Crystal record: Fe5Co2Ni3 (P4/mmm)

The starting structure is that of NiFe (P4/mmm), with 2/5 of the Ni replaced by Co in one ordered arrangement.

PBE: plane-wave DFT, gave the structure
MACE-MPA-0: machine-learned potential, relaxed for itself
r2SCAN: meta-GGA DFT, at the PBE geometry

Computing times, on virtual CPUs of a shared Intel Xeon (Granite Rapids) server
Method | k-points | One run
PBE | 13×13×2 | 3 min on 2 CPUs
r2SCAN | 13×13×2 | 1.8 min on 4 CPUs
MACE-MPA-0 | n/a | under 1 s on 1 CPU
One run is the wall time to compute the 10-atom cell from scratch, at fixed geometry with those k-points, plus any analysis of its bands, orbitals and charges, which differs between methods.

The density of states is a broadened average over interpolated bands, and can be 20% or more from the value at the Fermi level itself. The spins were started parallel, and another order may lie lower.

The crystal is tetragonal (P4/mmm). Its primitive cell in POSCAR format:
Fe5Co2Ni3
1.0
2.5319 0 0
0 2.5319 0
0 0 17.6955
Fe Co Ni
5 2 3
Direct
0 0 0.7006
0 0 0.8997
0 0 0.1003
0 0 0.2994
0 0 0.5
0.5 0.5 0.8002
0.5 0.5 0.1998
0.5 0.5 0
0.5 0.5 0.3995
0.5 0.5 0.6005

Formation energy (eV/atom): PBE gives −0.017, MACE-MPA-0 gives 0.000
Spin moment per atom (μB): PBE gives 1.80, r2SCAN gives 1.97
Volume per atom (Å³): PBE gives 11.34, MACE-MPA-0 gives 11.50
Bulk modulus (GPa): MACE-MPA-0 gives 156
Density of states at E_F (states/eV per atom): PBE gives 0.88, r2SCAN gives 0.82

It has no band gap in PBE, and the states at the Fermi level are mainly Fe d and Co d.

At 0 K, MACE-MPA-0 finds no imaginary vibration at the zone centre.